Trigonal W2MoCo2Si4 from first principles

W2MoCo2Si4 was derived from W2RuNi2Si4 (P3m1; itself made from NiSi2 by substitution) by replacing Ni by Co, then replacing Ru by Mo.

Structure relaxed by r2SCAN in our DFT code. Relaxed separately: the hybrid HSE06 (our DFT code) and PBEsol (our DFT code).

Computing times, on virtual CPUs of a shared AMD EPYC server
Method | k-points | One run
r2SCAN (our DFT code) | 10×10×4 | 75 s on 1 CPU
PBEsol (our DFT code) | 10×10×4 | 47 s on 1 CPU
SCAN (VASP) | 10×10×4 | not given
TASK (VASP) | 10×10×4 | not given
HSE06 (our DFT code) | 10×10×4 | 56 s on 8 CPUs
HSE03+SOC (our DFT code) | 10×10×4 | 4.5 min on 16 CPUs
One run is the wall time to compute the 9-atom cell from scratch, at fixed geometry with those k-points, plus any analysis of its bands, orbitals and charges, which differs between methods.

A machine-learned potential finds that this structure, once disturbed, distorts and gains at least 70 meV per atom. The properties listed below are for a state with no moment on Co. HSE06 tends to make a metal's bands too wide and its moments too large, so a GGA is often nearer to measurement. The density of states is a broadened average over interpolated bands, and can be 20% or more from the value at the Fermi level itself.

The crystal is trigonal (P3m1). Its primitive cell in fractional coordinates:
a, b, c = 3.91, 3.91, 10.046 Å; α, β, γ = 90°, 90°, 120°
Si 0.6667 0.3333 0.8834
Si 0 0 0.7428
Si 0.3333 0.6667 0.5855
Si 0 0 0.2616
Co 0.6667 0.3333 0.6552
Co 0.3333 0.6667 0.3501
Mo 0 0 0.0007
W 0.6667 0.3333 0.4209
W 0.3333 0.6667 0.0999

At 0 K, PBEsol finds no imaginary vibration at the zone centre, though the machine-learned potential PET-OMat-S finds it unstable against strain. In r2SCAN it is unstable against its elements.

Property | Method and value
Formation energy (eV/atom) | r2SCAN gives 0.022, HSE06 gives 0.120, PBEsol gives −0.084
Volume per atom (Å³) | r2SCAN gives 14.78, HSE06 gives 14.62, PBEsol gives 14.64
Bulk modulus (GPa) | r2SCAN gives 199, PBEsol gives 201
Density of states at E_F (states/eV per atom) | r2SCAN gives 0.29, HSE06 gives 0.22, PBEsol gives 0.33
Shear modulus (GPa) | r2SCAN gives 55, PBEsol gives 52

It has no band gap in r2SCAN. It has none in HSE06 or HSE03+SOC either.